Relaxed structures: AuSbAs

In AuSbAs, every Sb atom was replaced by P, Sn, Pb or Bi. Each began in the structure of AuSbAs, and the atoms and the lattice relaxed within its symmetry.

AuSbAs (P3m1), relaxed in PBEsol (our DFT code):
{"group": "P3m1", "cell": {"a": 3.93, "c": 4.822}, "sites": [["As", "1a", 0, 0, 0.7049], ["Au", "1b", "1/3", "2/3", 0.9952], ["Sb", "1c", "2/3", "1/3", 0.3328]]}

AuSbAs (P3m1), relaxed in LDA (GPAW):
{"group": "P3m1", "cell": {"a": 3.903, "c": 4.792}, "sites": [["As", "1a", 0, 0, 0.7042], ["Au", "1b", "1/3", "2/3", 0.9969], ["Sb", "1c", "2/3", "1/3", 0.3319]]}

AuSbAs (P3m1), relaxed in rMS-RPBEl (VASP):
{"group": "P3m1", "cell": {"a": 3.956, "c": 4.813}, "sites": [["As", "1a", 0, 0, 0.7137], ["Au", "1b", "1/3", "2/3", 0.9939], ["Sb", "1c", "2/3", "1/3", 0.3252]]}

AuPAs (P3m1), unstable to distortion according to a learned potential, relaxed in PBEsol (our DFT code):
{"group": "P3m1", "cell": {"a": 3.579, "c": 4.711}, "sites": [["As", "1a", 0, 0, 0.6597], ["Au", "1b", "1/3", "2/3", 0.0253], ["P", "1c", "2/3", "1/3", 0.3478]]}

AuPAs (P3m1), unstable to distortion according to a learned potential, relaxed in LDA (GPAW):
{"group": "P3m1", "cell": {"a": 3.568, "c": 4.687}, "sites": [["As", "1a", 0, 0, 0.6604], ["Au", "1b", "1/3", "2/3", 0.0247], ["P", "1c", "2/3", "1/3", 0.3478]]}

AuPAs (P3m1), unstable to distortion according to a learned potential, relaxed in rMS-RPBEl (VASP):
{"group": "P3m1", "cell": {"a": 3.592, "c": 4.723}, "sites": [["As", "1a", 0, 0, 0.6601], ["Au", "1b", "1/3", "2/3", 0.0242], ["P", "1c", "2/3", "1/3", 0.3486]]}

AuPAs (P3m1), unstable to distortion according to a learned potential, relaxed in HSE06 (our DFT code):
{"group": "P3m1", "cell": {"a": 3.563, "c": 4.841}, "sites": [["As", "1a", 0, 0, 0.6503], ["Au", "1b", "1/3", "2/3", 0.0247], ["P", "1c", "2/3", "1/3", 0.3579]]}

AuSnAs (P3m1), relaxed in LDA (GPAW):
{"group": "P3m1", "cell": {"a": 3.869, "c": 4.841}, "sites": [["As", "1a", 0, 0, 0.7105], ["Au", "1b", "1/3", "2/3", 0.9937], ["Sn", "1c", "2/3", "1/3", 0.3287]]}

AuSnAs (P3m1), relaxed in rMS-RPBEl (VASP):
{"group": "P3m1", "cell": {"a": 3.933, "c": 4.873}, "sites": [["As", "1a", 0, 0, 0.7187], ["Au", "1b", "1/3", "2/3", 0.9885], ["Sn", "1c", "2/3", "1/3", 0.3256]]}

AuSnAs (P3m1), relaxed in HSE06 (our DFT code):
{"group": "P3m1", "cell": {"a": 3.943, "c": 4.833}, "sites": [["As", "1a", 0, 0, 0.6985], ["Au", "1b", "1/3", "2/3", 0.9923], ["Sn", "1c", "2/3", "1/3", 0.342]]}

AuPbAs (P3m1), relaxed in PBEsol (our DFT code):
{"group": "P3m1", "cell": {"a": 4.339, "c": 4.341}, "sites": [["As", "1a", 0, 0, 0.8142], ["Au", "1b", "1/3", "2/3", 0.8982], ["Pb", "1c", "2/3", "1/3", 0.3205]]}

AuPbAs (P3m1), relaxed in LDA (GPAW):
{"group": "P3m1", "cell": {"a": 4.304, "c": 4.306}, "sites": [["As", "1a", 0, 0, 0.8058], ["Au", "1b", "1/3", "2/3", 0.9107], ["Pb", "1c", "2/3", "1/3", 0.3164]]}

AuPbAs (P3m1), relaxed in rMS-RPBEl (VASP):
{"group": "P3m1", "cell": {"a": 4.35, "c": 4.446}, "sites": [["As", "1a", 0, 0, 0.818], ["Au", "1b", "1/3", "2/3", 0.904], ["Pb", "1c", "2/3", "1/3", 0.3109]]}

AuPbAs (P3m1), relaxed in HSE06 (our DFT code):
{"group": "P3m1", "cell": {"a": 4.371, "c": 4.409}, "sites": [["As", "1a", 0, 0, 0.8225], ["Au", "1b", "1/3", "2/3", 0.8935], ["Pb", "1c", "2/3", "1/3", 0.3169]]}

AuBiAs (P3m1), unstable to distortion according to a learned potential, relaxed in PBEsol (our DFT code):
{"group": "P3m1", "cell": {"a": 4.071, "c": 4.828}, "sites": [["As", "1a", 0, 0, 0.7427], ["Au", "1b", "1/3", "2/3", 0.9752], ["Bi", "1c", "2/3", "1/3", 0.315]]}

AuBiAs (P3m1), unstable to distortion according to a learned potential, relaxed in LDA (GPAW):
{"group": "P3m1", "cell": {"a": 4.034, "c": 4.815}, "sites": [["As", "1a", 0, 0, 0.7392], ["Au", "1b", "1/3", "2/3", 0.9782], ["Bi", "1c", "2/3", "1/3", 0.3155]]}

AuBiAs (P3m1), unstable to distortion according to a learned potential, relaxed in rMS-RPBEl (VASP):
{"group": "P3m1", "cell": {"a": 4.091, "c": 4.865}, "sites": [["As", "1a", 0, 0, 0.7492], ["Au", "1b", "1/3", "2/3", 0.9744], ["Bi", "1c", "2/3", "1/3", 0.3093]]}

AuBiAs (P3m1), unstable to distortion according to a learned potential, relaxed in HSE06 (our DFT code):
{"group": "P3m1", "cell": {"a": 4.118, "c": 4.778}, "sites": [["As", "1a", 0, 0, 0.7417], ["Au", "1b", "1/3", "2/3", 0.9741], ["Bi", "1c", "2/3", "1/3", 0.3171]]}

AuPbAs (P3m1), held on the lattice of AuSbAs, relaxed in r2SCAN (our DFT code):
{"group": "P3m1", "cell": {"a": 3.944, "c": 4.904}, "sites": [["As", "1a", 0, 0, 0.733], ["Au", "1b", "1/3", "2/3", 0.9697], ["Pb", "1c", "2/3", "1/3", 0.3302]]}

AuPbAs (P3m1), held on the lattice of AuSbAs, relaxed in PBEsol (our DFT code):
{"group": "P3m1", "cell": {"a": 3.93, "c": 4.822}, "sites": [["As", "1a", 0, 0, 0.7349], ["Au", "1b", "1/3", "2/3", 0.9685], ["Pb", "1c", "2/3", "1/3", 0.3295]]}

AuPbAs (P3m1), held on the lattice of AuSbAs, relaxed in LDA (GPAW):
{"group": "P3m1", "cell": {"a": 3.903, "c": 4.793}, "sites": [["As", "1a", 0, 0, 0.7297], ["Au", "1b", "1/3", "2/3", 0.9738], ["Pb", "1c", "2/3", "1/3", 0.3294]]}

AuPbAs (P3m1), held on the lattice of AuSbAs, relaxed in rMS-RPBEl (VASP):
{"group": "P3m1", "cell": {"a": 3.957, "c": 4.813}, "sites": [["As", "1a", 0, 0, 0.7409], ["Au", "1b", "1/3", "2/3", 0.9649], ["Pb", "1c", "2/3", "1/3", 0.327]]}

AuPbAs (P3m1), held on the lattice of AuSbAs, relaxed in HSE06 (our DFT code):
{"group": "P3m1", "cell": {"a": 3.931, "c": 4.898}, "sites": [["As", "1a", 0, 0, 0.7344], ["Au", "1b", "1/3", "2/3", 0.9671], ["Pb", "1c", "2/3", "1/3", 0.3314]]}
